Relaxed structures: AuAl

In AuAl, a fraction x of the Au atoms was replaced by Ag. Every composition used one cell of 8 atoms with 4 of these sites, and the atoms and the lattice relaxed.

AuAl (P4/nmm), relaxed in GAM (VASP) (doubtful: it relaxed to a cell whose proportions differ from the given one's by over 8%):
{"group": "P4/nmm", "origin": 2, "cell": {"a": 3.425, "c": 5.688}, "sites": [["Al", "2c", 0.25, 0.25, 0.3707], ["Au", "2c", 0.25, 0.25, 0.8502]]}

AgAu3Al4 (I4mm), relaxed in PBEsol (our DFT code):
{"group": "I4mm", "cell": {"a": 4.974, "c": 10.606}, "sites": [["Ag", "2a", 0, 0, 0.826], ["Al", "2a", 0, 0, 0.0771], ["Al", "2a", 0, 0, 0.5757], ["Al", "4b", 0, 0.5, 0.4246], ["Au", "2a", 0, 0, 0.333], ["Au", "4b", 0, 0.5, 0.1695]]}

AgAuAl2 (P4mm), relaxed in r2SCAN (our DFT code):
{"group": "P4mm", "cell": {"a": 3.508, "c": 5.377}, "sites": [["Ag", "1a", 0, 0, 0.8491], ["Al", "1a", 0, 0, 0.3534], ["Al", "1b", 0.5, 0.5, 0.6422], ["Au", "1b", 0.5, 0.5, 0.1553]]}

AgAuAl2 (P4mm), relaxed in PBEsol (our DFT code):
{"group": "P4mm", "cell": {"a": 3.496, "c": 5.348}, "sites": [["Ag", "1a", 0, 0, 0.8492], ["Al", "1a", 0, 0, 0.3522], ["Al", "1b", 0.5, 0.5, 0.6443], ["Au", "1b", 0.5, 0.5, 0.1543]]}

AgAuAl2 (P4mm), relaxed in GAM (VASP) (doubtful: it relaxed to a cell whose proportions differ from the given one's by over 8%):
{"group": "P4mm", "cell": {"a": 3.391, "c": 5.832}, "sites": [["Ag", "1a", 0, 0, 0.8579], ["Al", "1a", 0, 0, 0.3734], ["Al", "1b", 0.5, 0.5, 0.6223], ["Au", "1b", 0.5, 0.5, 0.1463]]}

AgAuAl2 (P4mm), relaxed in HSE06 (our DFT code):
{"group": "P4mm", "cell": {"a": 3.52, "c": 5.388}, "sites": [["Ag", "1a", 0, 0, 0.8502], ["Al", "1a", 0, 0, 0.3539], ["Al", "1b", 0.5, 0.5, 0.6412], ["Au", "1b", 0.5, 0.5, 0.1546]]}

Ag3AuAl4 (I4mm), relaxed in PBEsol (our DFT code):
{"group": "I4mm", "cell": {"a": 4.903, "c": 10.839}, "sites": [["Ag", "2a", 0, 0, 0.679], ["Ag", "4b", 0, 0.5, 0.3231], ["Al", "2a", 0, 0, 0.429], ["Al", "2a", 0, 0, 0.9311], ["Al", "4b", 0, 0.5, 0.0708], ["Au", "2a", 0, 0, 0.1731]]}

AgAl (P4/nmm), relaxed in r2SCAN (our DFT code):
{"group": "P4/nmm", "origin": 2, "cell": {"a": 3.453, "c": 5.536}, "sites": [["Ag", "2c", 0.25, 0.25, 0.1416], ["Al", "2c", 0.25, 0.25, 0.6334]]}

AgAl (P4/nmm), relaxed in GAM (VASP) (doubtful: it relaxed to a cell whose proportions differ from the given one's by over 8%):
{"group": "P4/nmm", "origin": 2, "cell": {"a": 3.347, "c": 6.026}, "sites": [["Ag", "2c", 0.25, 0.25, 0.1402], ["Al", "2c", 0.25, 0.25, 0.6195]]}

AgAl (P4/nmm), relaxed in HSE06 (our DFT code):
{"group": "P4/nmm", "origin": 2, "cell": {"a": 3.473, "c": 5.562}, "sites": [["Ag", "2c", 0.25, 0.25, 0.858], ["Al", "2c", 0.25, 0.25, 0.3654]]}
